Trigonal Pd3AgCu2Au2In4 from first principles

Pd3AgCu2Au2In4 was modelled from Ni3AgCu4In4 (P3m1; itself made from Cu2In by substitution) by replacing Ni by Pd, then replacing 50% of the Cu by Au in an ordered pattern.

VASP relaxed the cell in r2SCAN, with PBE PAW potentials (Cu, Pd, Ag, In_d, Au), a 500 eV cutoff, Gaussian smearing of 0.1 eV. A copy was also relaxed with PBEsol (VASP) and the machine-learned potential SevenNet-0.

Computing times, on virtual CPUs of a shared Intel Xeon server
Method | k-points | One run
r2SCAN (VASP) | 9×9×3 | not given
r2SCAN (GPAW) | 9×9×3 | 4.7 min on 8 CPUs
PBEsol (VASP) | 9×9×3 | not given
TASK (VASP) | 9×9×3 | not given
SevenNet-0 | n/a | under 1 s on 1 CPU
One run is the wall time to compute the 12-atom cell from scratch, at fixed geometry with those k-points, plus any analysis of its bands, orbitals and charges, which differs between methods.

A machine-learned potential finds that this structure, once disturbed, distorts and gains at least 24 meV per atom. The density of states is a broadened average over interpolated bands, and can be 20% or more from the value at the Fermi level itself. The k-mesh alone can make changes of about 3% in the density of states, so its trend here is hardly resolved.

The crystal is trigonal (P3m1). Its primitive cell in POSCAR format:
Pd3AgCu2Au2In4
1.0
4.5621 0 0
-2.2811 3.9509 0
0 0 11.301
Pd Cu Au Ag In
3 2 2 1 4
Direct
0.6667 0.3333 0.3501
0.3333 0.6667 0.4944
0.3333 0.6667 0.7545
0.3333 0.6667 0.9979
0 0 0.1533
0.3333 0.6667 0.2327
0.6667 0.3333 0.8507
0 0 0.6577
0 0 0.3967
0.6667 0.3333 0.1059
0 0 0.9112
0.6667 0.3333 0.5949

Method | Formation energy (eV/atom) | Volume per atom (Å³) | Density of states within 0.4 eV of E_F (states/eV per atom)
r2SCAN | −0.238 | 16.97 | 0.31
PBEsol | −0.227 | 16.56 | 0.32
SevenNet-0 | −0.218 | 17.51 | n/a

It has no band gap in r2SCAN.

At 0 K, SevenNet-0 finds a vibration that is very soft or unstable.